Relaxed structures: Mg5ZnO6

A uniaxial stress strained Mg5ZnO6 along [100]. Positive strain is tensile. Indices refer to the conventional cell of the ordered crystal (C2/m). On the cubic axes of the simpler crystal in which Mg and Zn aren't told apart, [100] is of the type <611>. The atoms and the rest of the lattice relaxed, so that the only stress is the imposed one.

Mg5ZnO6 (C2/m), -1.2% uniaxial strain along [100], relaxed in PBEsol (VASP):
{"group": "C2/m", "cell": {"a": 12.846, "b": 2.997, "c": 5.983, "beta": 103.16}, "sites": [["Mg", "2c", 0, 0, 0.5], ["Mg", "4i", 0.1655, 0.5, 0.8332], ["Mg", "4i", 0.1666, 0.5, 0.3331], ["O", "4i", 0.0003, 0.5, 0.2561], ["O", "4i", 0.1666, 0, 0.5835], ["O", "4i", 0.1682, 0, 0.0841], ["Zn", "2a", 0, 0, 0]]}

Mg5ZnO6 (C2/m), -2.4% uniaxial strain along [100], relaxed in PBEsol (VASP):
{"group": "C2/m", "cell": {"a": 12.69, "b": 3.007, "c": 6.0, "beta": 103.04}, "sites": [["Mg", "2c", 0, 0, 0.5], ["Mg", "4i", 0.1654, 0.5, 0.8331], ["Mg", "4i", 0.1666, 0.5, 0.3333], ["O", "4i", 0.0003, 0.5, 0.2567], ["O", "4i", 0.1668, 0, 0.5838], ["O", "4i", 0.168, 0, 0.0839], ["Zn", "2a", 0, 0, 0]]}

Mg5ZnO6 (C2/m), -3.6% uniaxial strain along [100], relaxed in PBEsol (VASP):
{"group": "C2/m", "cell": {"a": 12.534, "b": 3.018, "c": 6.017, "beta": 102.89}, "sites": [["Mg", "2c", 0, 0, 0.5], ["Mg", "4i", 0.1653, 0.5, 0.833], ["Mg", "4i", 0.1666, 0.5, 0.3335], ["O", "4i", 0.0004, 0.5, 0.2574], ["O", "4i", 0.1669, 0, 0.584], ["O", "4i", 0.1678, 0, 0.0838], ["Zn", "2a", 0, 0, 0]]}

Mg5ZnO6 (C2/m), -3.6% uniaxial strain along [100], other dimensions held, relaxed in PBEsol (VASP):
{"group": "C2/m", "cell": {"a": 12.534, "b": 2.987, "c": 5.956, "beta": 102.79}, "sites": [["Mg", "2c", 0, 0, 0.5], ["Mg", "4i", 0.1654, 0.5, 0.8331], ["Mg", "4i", 0.1667, 0.5, 0.3335], ["O", "4i", 0.0004, 0.5, 0.2571], ["O", "4i", 0.1668, 0, 0.5838], ["O", "4i", 0.1681, 0, 0.0841], ["Zn", "2a", 0, 0, 0]]}
